Computed properties of VRuN (I-4m2)

This crystal was modelled from MoRuN (I-4m2; itself made from Mo2N by substitution) by replacing Mo by V.

We optimised the atoms and lattice with plane-wave r2SCAN in our DFT code, keeping the symmetry. For comparison we relaxed it with PBE (our DFT code) and the machine-learned potential MACE-MPA-0.

Computing times, on virtual CPUs of a shared Intel Xeon (Granite Rapids) server
Method | k-points | One run
r2SCAN (our DFT code) | 13×13×13 | 2.9 min on 2 CPUs
r2SCAN (VASP) | 13×13×13 | not given
PBE (our DFT code) | 13×13×13 | 2.7 min on 1 CPU
r2SCAN+SOC (our DFT code) | 13×13×13 | 6.8 min on 2 CPUs
MACE-MPA-0 | n/a | under 1 s on 1 CPU
One run is the wall time to compute the 6-atom cell from scratch, at fixed geometry with those k-points, plus any analysis of its bands, orbitals and charges, which differs between methods.

The density of states is a broadened average over interpolated bands, and can be 20% or more from the value at the Fermi level itself.

data_VRuN
_symmetry_space_group_name_H-M 'I-4m2'
_symmetry_Int_Tables_number 119
_cell_length_a 4.026
_cell_length_b 4.026
_cell_length_c 8.022
_cell_angle_alpha 90
_cell_angle_beta 90
_cell_angle_gamma 90
loop_
_atom_site_label
_atom_site_fract_x
_atom_site_fract_y
_atom_site_fract_z
N1 0.5 0 0.25
N2 0 0 0.5
V1 0.5 0 0.0054
Ru1 0 0 0.2308

Property | Method and value
Formation energy (eV/atom) | r2SCAN gives −0.400, PBE gives −0.308, MACE-MPA-0 gives −0.314
Volume per atom (Å³) | r2SCAN gives 10.84, PBE gives 11.02, MACE-MPA-0 gives 10.83
Density of states at E_F (states/eV per atom) | r2SCAN gives 0.79, PBE gives 0.84

It has no band gap in r2SCAN, and the states at the Fermi level are mainly V d and Ru d.

At 0 K, MACE-MPA-0 finds a vibration that is very soft or unstable.